Computed properties of CsNiRhCl6 (P-31m)

CsNiRhCl6 was built from KNiRhCl6 (P312) by rearranging the Ni and Rh atoms into a pattern of space group P-31m, then replacing K by Cs.

r2SCAN+rVV10: meta-GGA DFT (VASP), gave the structure
rev-vdW-DF2: plane-wave DFT (VASP), relaxed for itself

Computing times, on virtual CPUs of a shared Intel Xeon server
Method | k-points | One run
r2SCAN+rVV10 (VASP) | 4×4×2 | not given
rev-vdW-DF2 (VASP) | 4×4×2 | not given
PBEsol+DMFT (w2dynamics) | 6×6×2 | 28 min on 8 CPUs
One run is the wall time to compute the 18-atom cell from scratch, at fixed geometry with those k-points, plus any analysis of its bands, orbitals and charges, which differs between methods. DMFT's k-points and times are for primitive cells, which can have fewer atoms, and one run covers its bands and all the iterations of its loop.

r2SCAN+rVV10 often misses the gap of magnetic compounds like this one. The spins were started parallel, and another order may lie lower.

Property | r2SCAN+rVV10 | rev-vdW-DF2
Formation energy (eV/atom) | −1.193 | −1.003
Spin moment per atom (μB) | 0.22 | 0.19
Volume per atom (Å³) | 28.31 | 28.29

It has no band gap in r2SCAN+rVV10. OFR2 in the program VASP has no result, as it failed a test of convergence. The hybrid HSE06 in the program VASP has no result, as it failed a test of convergence. Dynamical mean-field theory (PBEsol+DMFT in w2dynamics; U = 8.9 eV and J = 0.93 eV on Ni d; a static U of 4 eV on Cl p) describes the paramagnet at 600 K. Such results depend on U and J, and a gap is typically 0.6 eV off. The paramagnet is an insulator, whose states are 49% Ni d just below the gap and 0% just above. It has a gap of about 0.9 eV and unscreened d moments of up to 1.8 μB.

data_CsNiRhCl6
_symmetry_space_group_name_H-M 'P-31m'
_symmetry_Int_Tables_number 162
_cell_length_a 6.129
_cell_length_b 6.129
_cell_length_c 15.665
_cell_angle_alpha 90
_cell_angle_beta 90
_cell_angle_gamma 120
loop_
_atom_site_label
_atom_site_fract_x
_atom_site_fract_y
_atom_site_fract_z
Cl1 0 0.6284 0.0864
Cl2 0 0.3553 0.4167
Cs1 0 0 0.2319
Ni1 0.3333 0.6667 0
Rh1 0.3333 0.6667 0.5

Cs has 6 Cl at 3.22 to 3.62 Å; Ni has 6 Cl at 2.36 Å; Rh has 6 Cl at 2.37 Å.